Sc3InS3Se3 (R3m)

Sc3InS3Se3 was built from Bi3InS3Se3 (R3m; itself made from Bi3InSe6 by substitution) by replacing Bi by Sc.

We optimised the atoms and lattice with plane-wave PBE+D3(BJ) in VASP, keeping the symmetry. For comparison we relaxed it with the machine-learned potential PET-OMAD-S+D3(BJ).

Computing times, on virtual CPUs of a shared server
Method | k-points | One run
PBE+D3(BJ) (VASP) | 7×7×7 | 3.4 min on 2 CPUs
PET-OMAD-S+D3(BJ) | n/a | under 1 s on 1 CPU
One run is the wall time to compute the 10-atom cell from scratch, at fixed geometry with those k-points, plus any analysis of its bands, orbitals and charges, which differs between methods.

The formation energy's elemental references include the S8 molecule. In PBE+D3(BJ), the valence edge lies off the points of symmetry and was only roughly located, which at times puts the hole mass 10% or more off.

{"space_group": "R3m (No. 160, hexagonal axes)", "abc_angstrom": [3.795, 3.795, 54.137], "angles": [90, 90, 120], "sites": [["S", "3a", 0, 0, 0.6123], ["S", "3a", 0, 0, 0.3881], ["S", "3a", 0, 0, 0.4983], ["Se", "3a", 0, 0, 0.1091], ["Se", "3a", 0, 0, 0.8913], ["Se", "3a", 0, 0, 0.0002], ["In", "3a", 0, 0, 0.1984], ["Sc", "3a", 0, 0, 0.7001], ["Sc", "3a", 0, 0, 0.3007], ["Sc", "3a", 0, 0, 0.8014]]}

Sc has 3 S at 2.48 to 2.74 and 3 Se at 2.59 to 2.83 Å; In has 3 S at 2.84 and 3 Se at 2.61 Å.

Property | PBE+D3(BJ) | PET-OMAD-S+D3(BJ)
Band gap (eV) | 1.19 | n/a
Formation energy (eV/atom) | −1.501 | −1.520
Volume per atom (Å³) | 22.51 | 21.20
Bulk modulus (GPa) | n/a | 48
Harmonic-mean electron mass (m_e) | 0.583 | n/a
Harmonic-mean hole mass (m_e) | 0.64 | n/a

In PBE+D3(BJ) the gap is indirect; the valence edge is mainly Se p.

At 0 K, PET-OMAD-S+D3(BJ) finds no imaginary vibration in a supercell of 40 atoms.